Relaxed structures: YScO3

Films of YScO3 with (001) faces were cut to different thicknesses. Each has the bulk's composition, and bare surfaces. The in-plane lattice was held at the bulk's, and all atoms relaxed.

YScO3 (Pnma), relaxed in r2SCAN+D3(BJ):
{"group": "Pnma", "cell": {"a": 5.701, "b": 7.876, "c": 5.405}, "sites": [["O", "4c", 0.0563, 0.75, 0.1292], ["O", "8d", 0.1935, 0.5673, 0.6903], ["Sc", "4a", 0, 0, 0], ["Y", "4c", 0.0637, 0.25, 0.4805]]}

The (001) surface of YScO3 (Pnma), 5.4 Å film, relaxed in HSE06:
20
Lattice="5.6928 0 0 0 7.9175 0 0 0 17.7593" pbc="T T F"
O 0.909 4.233 6.763
O 0.909 7.643 6.763
O 2.616 1.979 6.945
Sc 2.725 0.075 7.514
Sc 2.725 3.884 7.514
Y 0.417 1.979 7.646
Y 5.658 5.938 7.594
O 3.35 5.938 7.9
O 4.578 0.541 8.546
O 4.578 3.417 8.546
O 1.732 0.541 9.213
O 1.732 3.417 9.213
O 0.504 5.938 9.859
Y 3.263 1.979 10.113
Sc 5.572 0.075 10.245
Sc 5.572 3.884 10.245
Y 2.811 5.938 10.166
O 5.462 1.979 10.814
O 3.755 4.233 10.996
O 3.755 7.643 10.996

The (001) surface of YScO3 (Pnma), 5.4 Å film, relaxed in PBEsol:
20
Lattice="5.6833 0 0 0 7.8689 0 0 0 17.7593" pbc="T T F"
O 0.896 4.199 6.769
O 0.896 7.604 6.769
O 2.627 1.967 6.941
Sc 2.718 0.069 7.505
Sc 2.718 3.865 7.505
Y 5.642 5.902 7.62
Y 0.425 1.967 7.664
O 3.349 5.902 7.897
O 4.572 0.537 8.558
O 4.572 3.397 8.558
O 1.731 0.537 9.202
O 1.731 3.397 9.202
O 0.508 5.902 9.862
Y 3.267 1.967 10.095
Y 2.801 5.902 10.14
Sc 5.56 0.069 10.254
Sc 5.56 3.865 10.254
O 5.469 1.967 10.818
O 3.737 4.199 10.99
O 3.737 7.604 10.99

The (001) surface of YScO3 (Pnma), 5.4 Å film, relaxed in r2SCAN:
20
Lattice="5.7128 0 0 0 7.911 0 0 0 17.7593" pbc="T T F"
O 0.907 4.223 6.756
O 0.907 7.643 6.756
O 2.64 1.978 6.937
Sc 2.735 0.071 7.504
Sc 2.735 3.885 7.504
Y 0.419 1.978 7.642
Y 5.67 5.933 7.6
O 3.357 5.933 7.896
O 4.597 0.535 8.551
O 4.597 3.42 8.551
O 1.741 0.535 9.209
O 1.741 3.42 9.209
O 0.501 5.933 9.864
Y 3.276 1.978 10.117
Y 2.813 5.933 10.16
Sc 5.591 0.071 10.255
Sc 5.591 3.885 10.255
O 5.496 1.978 10.822
O 3.763 4.223 11.003
O 3.763 7.643 11.003

The (001) surface of YScO3 (Pnma), 5.4 Å film, relaxed in r2SCAN+D3(BJ):
20
Lattice="5.701 0 0 0 7.8769 0 0 0 17.7593" pbc="T T F"
O 0.9 4.201 6.752
O 0.9 7.615 6.752
O 2.645 1.969 6.924
Sc 2.731 0.07 7.499
Sc 2.731 3.868 7.499
Y 0.415 1.969 7.634
Y 5.657 5.908 7.604
O 3.35 5.908 7.888
O 4.588 0.53 8.556
O 4.588 3.409 8.556
O 1.737 0.53 9.203
O 1.737 3.409 9.203
O 0.499 5.908 9.871
Y 3.266 1.969 10.125
Y 2.807 5.908 10.156
Sc 5.582 0.07 10.26
Sc 5.582 3.868 10.26
O 5.495 1.969 10.835
O 3.75 4.201 11.008
O 3.75 7.615 11.008

The (001) surface of YScO3 (Pnma), 8.1 Å film, relaxed in HSE06:
30
Lattice="5.6928 0 0 0 7.9175 0 0 0 20.4545" pbc="T T F"
O 0.84 4.129 6.698
O 0.84 7.747 6.698
O 2.626 1.979 7.027
O 3.351 5.938 7.392
Y 5.563 5.938 7.391
Sc 2.687 0.005 7.454
Y 0.374 1.979 7.527
Sc 2.687 3.953 7.454
O 4.528 0.544 8.568
O 4.528 3.415 8.568
O 1.756 0.492 9.208
O 1.756 3.467 9.208
O 0.375 5.938 9.521
Y 3.29 1.979 9.824
Sc 0 0 10.227
Sc 0 3.959 10.227
Y 2.403 5.938 10.631
O 5.318 1.979 10.933
O 3.937 4.45 11.247
O 3.937 7.426 11.247
O 1.165 4.503 11.887
O 1.165 7.374 11.887
Y 5.318 5.938 12.927
Sc 3.006 3.964 13.001
Sc 3.006 7.912 13.001
Y 0.13 1.979 13.064
O 2.342 1.979 13.063
O 3.067 5.938 13.427
O 4.853 0.17 13.757
O 4.853 3.788 13.757

The (001) surface of YScO3 (Pnma), 8.1 Å film, relaxed in PBEsol:
30
Lattice="5.6833 0 0 0 7.8689 0 0 0 20.4545" pbc="T T F"
O 0.829 4.097 6.713
O 0.829 7.706 6.713
O 2.629 1.967 7.033
O 3.342 5.902 7.395
Y 5.543 5.902 7.41
Sc 2.678 0.003 7.46
Sc 2.678 3.931 7.46
Y 0.377 1.967 7.551
O 4.517 0.535 8.576
O 4.517 3.399 8.576
O 1.75 0.492 9.209
O 1.75 3.443 9.209
O 0.372 5.902 9.526
Y 3.286 1.967 9.835
Sc 0 0 10.227
Sc 0 3.934 10.227
Y 2.397 5.902 10.619
O 5.312 1.967 10.929
O 3.933 4.426 11.245
O 3.933 7.377 11.245
O 1.166 4.469 11.878
O 1.166 7.334 11.878
Y 5.306 5.902 12.904
Y 0.14 1.967 13.045
Sc 3.005 3.938 12.994
Sc 3.005 7.866 12.994
O 2.341 1.967 13.059
O 3.054 5.902 13.421
O 4.854 0.162 13.742
O 4.854 3.772 13.742

The (001) surface of YScO3 (Pnma), 8.1 Å film, relaxed in r2SCAN:
30
Lattice="5.7128 0 0 0 7.911 0 0 0 20.4545" pbc="T T F"
O 0.832 4.123 6.697
O 0.832 7.743 6.697
O 2.63 1.978 7.012
O 3.342 5.933 7.428
Y 5.565 5.933 7.395
Sc 2.688 0.01 7.457
Y 0.36 1.978 7.518
Sc 2.688 3.946 7.457
O 4.539 0.543 8.57
O 4.539 3.413 8.57
O 1.764 0.487 9.214
O 1.764 3.469 9.214
O 0.365 5.933 9.522
Y 3.297 1.978 9.86
Sc 0 0 10.227
Sc 0 3.955 10.227
Y 2.416 5.933 10.595
O 5.348 1.978 10.933
O 3.949 4.442 11.241
O 3.949 7.424 11.241
O 1.174 4.498 11.884
O 1.174 7.368 11.884
Y 5.353 5.933 12.936
O 2.371 1.978 13.027
Sc 3.025 3.965 12.998
Sc 3.025 7.901 12.998
Y 0.148 1.978 13.059
O 3.083 5.933 13.443
O 4.881 0.168 13.757
O 4.881 3.788 13.757

The (001) surface of YScO3 (Pnma), 8.1 Å film, relaxed in r2SCAN+D3(BJ):
30
Lattice="5.701 0 0 0 7.8769 0 0 0 20.4545" pbc="T T F"
O 0.821 4.103 6.699
O 0.821 7.713 6.699
O 2.626 1.969 6.997
O 3.325 5.908 7.446
Y 5.546 5.908 7.4
Sc 2.681 0.014 7.46
Y 0.349 1.969 7.517
Sc 2.681 3.925 7.46
O 4.523 0.54 8.577
O 4.523 3.399 8.577
O 1.761 0.484 9.215
O 1.761 3.455 9.215
O 0.36 5.908 9.521
Y 3.285 1.969 9.884
Sc 0 0 10.227
Sc 0 3.938 10.227
Y 2.416 5.908 10.571
O 5.341 1.969 10.933
O 3.94 4.422 11.239
O 3.94 7.393 11.239
O 1.178 4.478 11.878
O 1.178 7.337 11.878
Y 5.352 5.908 12.937
O 2.376 1.969 13.009
Sc 3.02 3.952 12.995
Sc 3.02 7.863 12.995
Y 0.155 1.969 13.054
O 3.075 5.908 13.457
O 4.88 0.164 13.756
O 4.88 3.774 13.756

The (001) surface of YScO3 (Pnma), 10.8 Å film, relaxed in HSE06:
40
Lattice="5.6928 0 0 0 7.9175 0 0 0 23.1497" pbc="T T F"
O 0.838 4.129 6.731
O 0.838 7.747 6.731
O 2.566 1.979 7.033
Y 0.31 1.979 7.446
Y 5.554 5.938 7.423
Sc 2.696 0.033 7.528
Sc 2.696 3.925 7.528
O 3.311 5.938 7.599
O 4.552 0.558 8.581
O 4.552 3.4 8.581
O 1.855 0.397 9.302
O 1.855 3.562 9.302
O 0.372 5.938 9.506
Y 3.266 1.979 10.041
Sc 0.019 0.028 10.213
Sc 0.019 3.93 10.213
Y 2.473 5.938 10.41
O 5.418 1.979 10.934
O 4.023 4.56 11.284
O 4.023 7.316 11.284
O 1.176 4.56 11.866
O 1.176 7.316 11.866
O 2.571 1.979 12.215
Y 5.32 5.938 12.74
Sc 2.866 0.028 12.937
Sc 2.866 3.93 12.937
Y 0.419 1.979 13.109
O 3.218 5.938 13.643
O 4.702 0.397 13.848
O 4.702 3.562 13.848
O 1.705 0.558 14.569
O 1.705 3.4 14.569
Sc 5.543 0.033 15.621
Sc 5.543 3.925 15.621
O 0.465 5.938 15.55
Y 3.156 1.979 15.704
Y 2.707 5.938 15.727
O 5.412 1.979 16.116
O 3.684 4.129 16.419
O 3.684 7.747 16.419

The (001) surface of YScO3 (Pnma), 10.8 Å film, relaxed in PBEsol:
40
Lattice="5.6833 0 0 0 7.8689 0 0 0 23.1497" pbc="T T F"
O 0.831 4.103 6.756
O 0.831 7.7 6.756
O 2.574 1.967 7.048
Sc 2.689 0.03 7.542
Y 0.325 1.967 7.496
Sc 2.689 3.904 7.542
Y 5.531 5.902 7.458
O 3.294 5.902 7.675
O 4.543 0.549 8.599
O 4.543 3.386 8.599
O 1.846 0.404 9.307
O 1.846 3.53 9.307
O 0.376 5.902 9.521
Y 3.27 1.967 10.044
Sc 0.017 0.026 10.229
Sc 0.017 3.909 10.229
Y 2.48 5.902 10.384
O 5.413 1.967 10.944
O 4.016 4.533 11.283
O 4.016 7.271 11.283
O 1.175 4.533 11.867
O 1.175 7.271 11.867
O 2.571 1.967 12.206
Y 5.322 5.902 12.766
Sc 2.859 0.026 12.921
Sc 2.859 3.909 12.921
Y 0.429 1.967 13.105
O 3.218 5.902 13.629
O 4.688 0.404 13.842
O 4.688 3.53 13.842
O 1.702 0.549 14.55
O 1.702 3.386 14.55
O 0.452 5.902 15.474
Sc 5.53 0.03 15.607
Sc 5.53 3.904 15.607
Y 3.166 1.967 15.653
Y 2.69 5.902 15.692
O 5.416 1.967 16.102
O 3.672 4.103 16.394
O 3.672 7.7 16.394

The (001) surface of YScO3 (Pnma), 10.8 Å film, relaxed in r2SCAN:
40
Lattice="5.7128 0 0 0 7.911 0 0 0 23.1497" pbc="T T F"
O 0.84 4.131 6.728
O 0.84 7.735 6.728
O 2.586 1.978 7.022
Y 5.558 5.933 7.437
Sc 2.701 0.034 7.526
Y 0.314 1.978 7.457
Sc 2.701 3.921 7.526
O 3.3 5.933 7.688
O 4.57 0.549 8.579
O 4.57 3.406 8.579
O 1.856 0.406 9.296
O 1.856 3.55 9.296
O 0.377 5.933 9.512
Y 3.287 1.978 10.044
Sc 0.02 0.024 10.222
Sc 0.02 3.932 10.222
Y 2.503 5.933 10.366
O 5.445 1.978 10.936
O 4.035 4.55 11.277
O 4.035 7.316 11.277
O 1.178 4.55 11.872
O 1.178 7.316 11.872
O 2.588 1.978 12.214
Y 5.359 5.933 12.783
Sc 2.876 0.024 12.928
Sc 2.876 3.932 12.928
Y 0.431 1.978 13.106
O 3.233 5.933 13.638
O 4.713 0.406 13.853
O 4.713 3.55 13.853
O 1.714 0.549 14.571
O 1.714 3.406 14.571
O 0.444 5.933 15.462
Sc 5.558 0.034 15.624
Sc 5.558 3.921 15.624
Y 3.17 1.978 15.692
Y 2.702 5.933 15.713
O 5.442 1.978 16.127
O 3.696 4.131 16.422
O 3.696 7.735 16.422

The (001) surface of YScO3 (Pnma), 10.8 Å film, relaxed in r2SCAN+D3(BJ):
40
Lattice="5.701 0 0 0 7.8769 0 0 0 23.1497" pbc="T T F"
O 0.836 4.116 6.732
O 0.836 7.699 6.732
O 2.592 1.969 7.012
Sc 2.697 0.036 7.53
Y 0.314 1.969 7.472
Sc 2.697 3.902 7.53
Y 5.542 5.908 7.451
O 3.284 5.908 7.731
O 4.561 0.542 8.584
O 4.561 3.396 8.584
O 1.848 0.413 9.295
O 1.848 3.525 9.295
O 0.378 5.908 9.52
Y 3.283 1.969 10.052
Sc 0.021 0.022 10.229
Sc 0.021 3.917 10.229
Y 2.51 5.908 10.349
O 5.435 1.969 10.938
O 4.024 4.526 11.275
O 4.024 7.29 11.275
O 1.173 4.526 11.875
O 1.173 7.29 11.875
O 2.584 1.969 12.211
Y 5.361 5.908 12.801
Sc 2.872 0.022 12.921
Sc 2.872 3.917 12.921
Y 0.432 1.969 13.097
O 3.228 5.908 13.629
O 4.698 0.413 13.855
O 4.698 3.525 13.855
O 1.71 0.542 14.566
O 1.71 3.396 14.566
O 0.433 5.908 15.419
Sc 5.547 0.036 15.62
Sc 5.547 3.902 15.62
Y 3.165 1.969 15.678
Y 2.691 5.908 15.698
O 5.442 1.969 16.138
O 3.686 4.116 16.417
O 3.686 7.699 16.417
